Cu2HgBr3I (P1)

The starting structure is a calculated one from the Open Quantum Materials Database.

We optimised the atoms and lattice with plane-wave HSE06 in our DFT code. For comparison we relaxed it with r2SCAN (our DFT code) and the machine-learned potential PET-OMAD-S.

Computing times, on virtual CPUs of a shared AMD EPYC server
Method | k-points | One run
HSE06 (our DFT code) | 3×3×3 | 1.9 min on 1 CPU
r2SCAN (our DFT code) | 5×5×5 | 2.6 min on 1 CPU
LAK (VASP) | 5×5×5 | not given
HLE17 (VASP) | 5×5×5 | not given
B1WC (VASP) | 3×3×3 | not given
PET-OMAD-S | n/a | under 1 s on 1 CPU
One run is the wall time to compute the 7-atom cell from scratch, at fixed geometry with those k-points, plus any analysis of its bands, orbitals and charges, which differs between methods. Semilocal runs correct the energies, forces and stresses of HSE06 (our DFT code) for a coarse k-mesh, and a single run's time leaves them out.

Spin-orbit coupling is left out of the properties listed below, though the crystal holds Hg and I. The formation energy's elemental references include the Br2 molecule and the I2 molecule. The HSE06 k-mesh is coarse, which can put its gap about 0.05 eV off.

The crystal is triclinic (P1). Its primitive cell in JSON:
{"lattice_angstrom": [[5.9959, 0.0039, 0.0103], [-0.1664, 5.9874, -0.0054], [-2.7622, -2.8894, 5.9162]], "species": ["Cu", "Cu", "Br", "Br", "Br", "I", "Hg"], "fractional": [[0.999, 0.9984, 0.9965], [0.2548, 0.7622, 0.5096], [0.1239, 0.1106, 0.7465], [0.3459, 0.8773, 0.2439], [0.6237, 0.6555, 0.7459], [0.8968, 0.3668, 0.2803], [0.5114, 0.5031, 0.0116]]}

Cu has 3 Br at 2.48 to 2.50 and 1 I at 2.62 Å; Hg has 3 Br at 2.68 to 2.70 and 1 I at 2.76 Å.

Property | HSE06 | r2SCAN | PET-OMAD-S
Band gap (eV) | 1.75 | 0.57 | n/a
Formation energy (eV/atom) | −0.558 | −0.506 | −0.418
Volume per atom (Å³) | 30.35 | 29.34 | 28.20
Bulk modulus (GPa) | n/a | n/a | 18
Harmonic-mean electron mass (m_e) | n/a | 0.236 | n/a
Harmonic-mean hole mass (m_e) | n/a | 0.93 | n/a

In HSE06 the gap is direct. The tight-binding model GFN1-xTB disagrees on the band gap, giving 2.60 eV.

At 0 K, HSE06 finds no imaginary vibration at the zone centre.